TaW3GeSi7 (Cm)

The starting structure is that of WSi2 (I4/mmm), with 1/4 of the W replaced by Ta and 1/8 of the Si replaced by Ge in one ordered arrangement.

Method
We optimised the atoms and lattice with plane-wave r2SCAN in our DFT code, keeping the symmetry. For comparison we relaxed it with the machine-learned potential SevenNet-l3i5.

Computing times, on virtual CPUs of a shared Intel Xeon (Granite Rapids) server
Method | k-points | One run
r2SCAN (our DFT code) | 11×11×3 | 2.2 min on 4 CPUs
r2SCAN (VASP) | 11×11×3 | not given
r2SCAN+SOC (our DFT code) | 11×11×3 | 16 min on 2 CPUs
SevenNet-l3i5 | n/a | under 1 s on 1 CPU
One run is the wall time to compute the 12-atom cell from scratch, at fixed geometry with those k-points, plus any analysis of its bands, orbitals and charges, which differs between methods.

The density of states is a broadened average over interpolated bands, and can be 20% or more from the value at the Fermi level itself.

Properties
Method | Formation energy (eV/atom) | Bulk modulus (GPa) | Density of states within 0.4 eV of E_F (states/eV per atom)
r2SCAN | −0.271 | n/a | 0.20
SevenNet-l3i5 | −0.330 | 230 | n/a

Stability
At 0 K, SevenNet-l3i5 finds no imaginary vibration in a supercell of 48 atoms.

Structure
The crystal is monoclinic (Cm). Its primitive cell in fractional coordinates:
a, b, c = 4.578, 4.578, 12.559 Å; α, β, γ = 105.78°, 105.78°, 41.37°
Si 0.7496 0.7496 0.0847
Si 0.5009 0.5009 0.1666
Si 0.9974 0.9974 0.332
Si 0.7485 0.7485 0.4113
Si 0.0016 0.0016 0.6663
Si 0.5027 0.5027 0.8381
Si 0.2537 0.2537 0.9207
Ge 0.2476 0.2476 0.5807
Ta 0.7514 0.7514 0.753
W 0.0021 0.0021 0.004
W 0.249 0.249 0.2486
W 0.4954 0.4954 0.494